Relaxed structures: CoPd2Ni

Biaxial strain was applied to CoPd2Ni in the (110) plane. Positive strain is tensile. The atoms and the rest of the lattice relaxed, so that the only stress is the imposed one.

CoPd2Ni (P4/mmm), -1.5% biaxial strain in the (110) plane, spin-polarized, relaxed in PBE (VASP):
{"group": "Cmmm", "cell": {"a": 5.324, "b": 5.487, "c": 3.581}, "sites": [["Co", "2b", 0, 0.5, 0], ["Ni", "2a", 0, 0, 0], ["Pd", "4f", 0.25, 0.25, 0.5]]}

CoPd2Ni (P4/mmm), +1.5% biaxial strain in the (110) plane, spin-polarized, relaxed in PBE (VASP):
{"group": "Cmmm", "cell": {"a": 5.343, "b": 5.486, "c": 3.69}, "sites": [["Co", "2b", 0, 0.5, 0], ["Ni", "2a", 0, 0, 0], ["Pd", "4f", 0.25, 0.25, 0.5]]}

CoPd2Ni (P4/mmm), +3% biaxial strain in the (110) plane, spin-polarized, relaxed in PBE (VASP):
{"group": "Cmmm", "cell": {"a": 5.294, "b": 5.568, "c": 3.744}, "sites": [["Co", "2b", 0, 0.5, 0], ["Ni", "2a", 0, 0, 0], ["Pd", "4f", 0.25, 0.25, 0.5]]}

CoPd2Ni (P4/mmm), +3% biaxial strain in the (110) plane, other dimensions held, spin-polarized, relaxed in PBE (VASP):
{"group": "Cmmm", "cell": {"a": 5.405, "b": 5.568, "c": 3.744}, "sites": [["Co", "2b", 0, 0.5, 0], ["Ni", "2a", 0, 0, 0], ["Pd", "4f", 0.25, 0.25, 0.5]]}
